Relaxed structures: ZrTiN2

Films of ZrTiN2 with (110) faces were cut to different thicknesses. Each has the bulk's composition, and bare surfaces. Indices refer to the conventional cell of the ordered crystal (P4/mmm). On the cubic axes of the simpler crystal in which Ti and Zr aren't told apart, (110) is of the type {100}. The in-plane lattice was held at the bulk's, and all atoms relaxed.

ZrTiN2 (P4/mmm), relaxed in LDA (GPAW):
{"group": "P4/mmm", "cell": {"a": 3.09, "c": 4.365}, "sites": [["N", "1b", 0, 0, 0.5], ["N", "1c", 0.5, 0.5, 0], ["Ti", "1a", 0, 0, 0], ["Zr", "1d", 0.5, 0.5, 0.5]]}

The (110) surface of ZrTiN2 (P4/mmm), 4.4 Å film, relaxed in LDA (GPAW):
8
Lattice="4.366 0 0 0 4.3692 0 0 0 15.1916" pbc="T T F"
N 0 0 6.487
Zr 2.183 0 6.505
N 2.183 2.185 6.557
Ti 0 2.185 6.667
Ti 0 0 8.525
N 2.183 0 8.635
N 0 2.185 8.704
Zr 2.183 2.185 8.686

The (110) surface of ZrTiN2 (P4/mmm), 6.6 Å film, relaxed in LDA (GPAW):
12
Lattice="4.366 0 0 0 4.3692 0 0 0 17.3832" pbc="T T F"
N 2.183 2.185 6.43
N 0 0 6.505
Zr 2.183 0 6.58
Ti 0 2.185 6.705
Ti 0 0 8.692
N 2.183 0 8.692
N 0 2.185 8.692
Zr 2.183 2.185 8.692
Ti 0 2.185 10.678
Zr 2.183 0 10.803
N 0 0 10.878
N 2.183 2.185 10.954

The (110) surface of ZrTiN2 (P4/mmm), 8.8 Å film, relaxed in LDA (GPAW):
16
Lattice="4.366 0 0 0 4.3692 0 0 0 19.5748" pbc="T T F"
N 2.183 2.185 6.45
N 0 0 6.576
Zr 2.183 0 6.561
Ti 0 2.185 6.737
N 2.183 0 8.615
N 0 2.185 8.69
Zr 2.183 2.185 8.728
Ti 0 0 8.791
Zr 2.183 0 10.847
Ti 0 2.185 10.784
N 0 0 10.885
N 2.183 2.185 10.96
Ti 0 0 12.838
N 0 2.185 12.999
Zr 2.183 2.185 13.014
N 2.183 0 13.125
